Relaxed structures: Co2FeAl

A uniaxial stress strained Co2FeAl along [111]. Positive strain is tensile. The atoms and the rest of the lattice relaxed, so that the only stress is the imposed one.

Co2FeAl (Fm-3m), spin-polarized, relaxed in optB88-vdW (VASP):
{"group": "Fm-3m", "cell": {"a": 5.682}, "sites": [["Al", "4b", 0, 0, 0.5], ["Co", "8c", 0.25, 0.25, 0.25], ["Fe", "4a", 0, 0, 0]]}

Co2FeAl (Fm-3m), -1.5% uniaxial strain along [111], spin-polarized, relaxed in r2SCAN (our DFT code):
{"group": "R-3m", "cell": {"a": 4.013, "c": 9.655}, "sites": [["Al", "3b", 0, 0, 0.5], ["Co", "6c", 0, 0, 0.2498], ["Fe", "3a", 0, 0, 0]]}

Co2FeAl (Fm-3m), -1.5% uniaxial strain along [111], spin-polarized, relaxed in PBEsol (our DFT code):
{"group": "R-3m", "cell": {"a": 3.991, "c": 9.599}, "sites": [["Al", "3b", 0, 0, 0.5], ["Co", "6c", 0, 0, 0.2498], ["Fe", "3a", 0, 0, 0]]}

Co2FeAl (Fm-3m), -1.5% uniaxial strain along [111], spin-polarized, relaxed in optB88-vdW (VASP):
{"group": "R-3m", "cell": {"a": 4.03, "c": 9.693}, "sites": [["Al", "3b", 0, 0, 0.5], ["Co", "6c", 0, 0, 0.2498], ["Fe", "3a", 0, 0, 0]]}

Co2FeAl (Fm-3m), -1.5% uniaxial strain along [111], spin-polarized, relaxed in HSE06 (our DFT code):
{"group": "R-3m", "cell": {"a": 4.029, "c": 9.7}, "sites": [["Al", "3b", 0, 0, 0.5], ["Co", "6c", 0, 0, 0.2499], ["Fe", "3a", 0, 0, 0]]}

Co2FeAl (Fm-3m), -0.75% uniaxial strain along [111], spin-polarized, relaxed in r2SCAN (our DFT code):
{"group": "R-3m", "cell": {"a": 4.007, "c": 9.728}, "sites": [["Al", "3b", 0, 0, 0.5], ["Co", "6c", 0, 0, 0.2499], ["Fe", "3a", 0, 0, 0]]}

Co2FeAl (Fm-3m), -0.75% uniaxial strain along [111], spin-polarized, relaxed in PBEsol (our DFT code):
{"group": "R-3m", "cell": {"a": 3.984, "c": 9.672}, "sites": [["Al", "3b", 0, 0, 0.5], ["Co", "6c", 0, 0, 0.2499], ["Fe", "3a", 0, 0, 0]]}

Co2FeAl (Fm-3m), -0.75% uniaxial strain along [111], spin-polarized, relaxed in optB88-vdW (VASP):
{"group": "R-3m", "cell": {"a": 4.024, "c": 9.767}, "sites": [["Al", "3b", 0, 0, 0.5], ["Co", "6c", 0, 0, 0.2499], ["Fe", "3a", 0, 0, 0]]}

Co2FeAl (Fm-3m), -0.75% uniaxial strain along [111], spin-polarized, relaxed in HSE06 (our DFT code):
{"group": "R-3m", "cell": {"a": 4.025, "c": 9.774}, "sites": [["Al", "3b", 0, 0, 0.5], ["Co", "6c", 0, 0, 0.25], ["Fe", "3a", 0, 0, 0]]}

Co2FeAl (Fm-3m), +0.75% uniaxial strain along [111], spin-polarized, relaxed in r2SCAN (our DFT code):
{"group": "R-3m", "cell": {"a": 3.996, "c": 9.875}, "sites": [["Al", "3b", 0, 0, 0.5], ["Co", "6c", 0, 0, 0.2501], ["Fe", "3a", 0, 0, 0]]}

Co2FeAl (Fm-3m), +0.75% uniaxial strain along [111], spin-polarized, relaxed in PBEsol (our DFT code):
{"group": "R-3m", "cell": {"a": 3.972, "c": 9.818}, "sites": [["Al", "3b", 0, 0, 0.5], ["Co", "6c", 0, 0, 0.2501], ["Fe", "3a", 0, 0, 0]]}

Co2FeAl (Fm-3m), +0.75% uniaxial strain along [111], spin-polarized, relaxed in optB88-vdW (VASP):
{"group": "R-3m", "cell": {"a": 4.011, "c": 9.915}, "sites": [["Al", "3b", 0, 0, 0.5], ["Co", "6c", 0, 0, 0.2501], ["Fe", "3a", 0, 0, 0]]}

Co2FeAl (Fm-3m), +0.75% uniaxial strain along [111], spin-polarized, relaxed in HSE06 (our DFT code):
{"group": "R-3m", "cell": {"a": 4.026, "c": 9.922}, "sites": [["Al", "3b", 0, 0, 0.5], ["Co", "6c", 0, 0, 0.25], ["Fe", "3a", 0, 0, 0]]}

Co2FeAl (Fm-3m), +1.5% uniaxial strain along [111], spin-polarized, relaxed in r2SCAN (our DFT code):
{"group": "R-3m", "cell": {"a": 3.99, "c": 9.949}, "sites": [["Al", "3b", 0, 0, 0.5], ["Co", "6c", 0, 0, 0.2502], ["Fe", "3a", 0, 0, 0]]}

Co2FeAl (Fm-3m), +1.5% uniaxial strain along [111], spin-polarized, relaxed in PBEsol (our DFT code):
{"group": "R-3m", "cell": {"a": 3.966, "c": 9.891}, "sites": [["Al", "3b", 0, 0, 0.5], ["Co", "6c", 0, 0, 0.2503], ["Fe", "3a", 0, 0, 0]]}

Co2FeAl (Fm-3m), +1.5% uniaxial strain along [111], spin-polarized, relaxed in optB88-vdW (VASP):
{"group": "R-3m", "cell": {"a": 4.005, "c": 9.989}, "sites": [["Al", "3b", 0, 0, 0.5], ["Co", "6c", 0, 0, 0.2502], ["Fe", "3a", 0, 0, 0]]}

Co2FeAl (Fm-3m), +1.5% uniaxial strain along [111], spin-polarized, relaxed in HSE06 (our DFT code):
{"group": "R-3m", "cell": {"a": 4.024, "c": 9.996}, "sites": [["Al", "3b", 0, 0, 0.5], ["Co", "6c", 0, 0, 0.2499], ["Fe", "3a", 0, 0, 0]]}

Co2FeAl (Fm-3m), +1.5% uniaxial strain along [111], other dimensions held, spin-polarized, relaxed in r2SCAN (our DFT code):
{"group": "R-3m", "cell": {"a": 4.001, "c": 9.949}, "sites": [["Al", "3b", 0, 0, 0.5], ["Co", "6c", 0, 0, 0.2502], ["Fe", "3a", 0, 0, 0]]}

Co2FeAl (Fm-3m), +1.5% uniaxial strain along [111], other dimensions held, spin-polarized, relaxed in PBEsol (our DFT code):
{"group": "R-3m", "cell": {"a": 3.978, "c": 9.891}, "sites": [["Al", "3b", 0, 0, 0.5], ["Co", "6c", 0, 0, 0.2502], ["Fe", "3a", 0, 0, 0]]}

Co2FeAl (Fm-3m), +1.5% uniaxial strain along [111], other dimensions held, spin-polarized, relaxed in optB88-vdW (VASP):
{"group": "R-3m", "cell": {"a": 4.018, "c": 9.989}, "sites": [["Al", "3b", 0, 0, 0.5], ["Co", "6c", 0, 0, 0.2502], ["Fe", "3a", 0, 0, 0]]}

Co2FeAl (Fm-3m), +1.5% uniaxial strain along [111], other dimensions held, spin-polarized, relaxed in HSE06 (our DFT code):
{"group": "R-3m", "cell": {"a": 4.02, "c": 9.996}, "sites": [["Al", "3b", 0, 0, 0.5], ["Co", "6c", 0, 0, 0.25], ["Fe", "3a", 0, 0, 0]]}
